Crystal record: CoAl2O4 (Fd-3m)

The starting structure is Materials Project mp-36447.

Method
VASP relaxed the atoms and the lattice in PBE+U, with PBE PAW potentials (O, Al, Co), a 520 eV cutoff, Gaussian smearing of 0.05 eV, U = 3.32 eV on Co d and 5×5×5 k-points along the computed cell's own vectors. r2SCAN was run once at that geometry, with no U, from the same starting spins. The spins are collinear and spin–orbit coupling is left out, so no moment has an orbital part. An atom's moment is the part within a sphere round it, so the atoms' moments needn't add up to the cell's. In a test, such moments on V to Ni lay typically 0.2 to 0.4 μB from measured ordered moments. In a test, a search of spin orders like the one below ended with antiparallel spins for three in four known antiferromagnets, and with parallel ones for seven in eight ferromagnets.

Computing times, on virtual CPUs of a shared Intel Xeon server
Method | k-points | Work | Runs | Total CPU time
PBE+U (VASP) | 5×5×5 | 1 cell of 14 atoms, relaxed | 7 | 76 min
r2SCAN (VASP) | 5×5×5 | 1 cell of 14 atoms, fixed geometry | 1 | 3.4 min
A total includes any relaxation, mostly from another method's geometry, and further runs for band edges, spin states, other properties or references, whose cells and meshes can differ.

The PBE+U formation energy is against the pure elements, each relaxed by the same method but with no U on Co. It includes the fitted corrections of Wang et al. (2021) that the Materials Project uses: −0.687 eV for each O and −1.638 eV for each Co. In a test on known compounds, such values lay typically 0.05 eV per atom from measured enthalpies, and over 0.18 in one case of ten. It doesn't show whether the crystal is stable against other compounds.

Structure
The crystal is cubic (Fd-3m). Its 14-atom cell in fractional coordinates:
a, b, c = 5.783, 5.783, 5.783 Å; α, β, γ = 60°, 60°, 60°
O 0.8894 0.3319 0.8894
O 0.3606 0.3606 0.3606
O 0.8894 0.8894 0.3319
O 0.3319 0.8894 0.8894
O 0.9181 0.3606 0.3606
O 0.3606 0.3606 0.9181
O 0.8894 0.8894 0.8894
O 0.3606 0.9181 0.3606
Al 0.125 0.625 0.125
Al 0.625 0.125 0.125
Al 0.125 0.125 0.625
Al 0.125 0.125 0.125
Co 0.5 0.5 0.5
Co 0.75 0.75 0.75

Spin moments in μB, in the same order of atoms:
PBE+U: −0.04 0.04 −0.04 −0.04 0.04 0.04 −0.04 0.04 0.00 0.00 0.00 0.00 2.70 −2.70
r2SCAN: −0.05 0.05 −0.05 −0.05 0.05 0.05 −0.05 0.05 0.00 0.00 0.00 0.00 2.65 −2.65

Results
Property | Method and value
Net spin moment of the 14-atom cell | PBE+U gives 0.00 μB, r2SCAN gives 0.00 μB
Formation energy | PBE+U gives −2.873 eV/atom
Volume | PBE+U gives 9.77 Å³ per atom

In PBE+U the state given has antiparallel spins that cancel, and a gap at the computed k-points. Its spins started with sizes of 4 μB on Co. The crystal was first relaxed from a start with parallel spins, and two other patterns of signs were then tried at that geometry. The lower lay 9 meV per atom of Co below the first state, so it was relaxed in its turn and is the one given. The first had parallel spins, with a net moment of 6.00 μB for this cell. So small a difference leaves the true order open. The relaxation kept the symmetry of the atoms and their starting spins. Any distortions of under 0.02 Å were then averaged out.

Experiment
The measured lattice constant a is 8.103 Å (Nascimento et al., 2020; the middle of 4 reports), while PBE+U gives 8.179 Å. The measured ordered moment of Co is 1.9 μB (Roy et al., 2013; it includes the orbital moment), while PBE+U gives 2.70 μB. The measured magnetic order is antiferromagnetic at 3 K (Roy et al., 2013).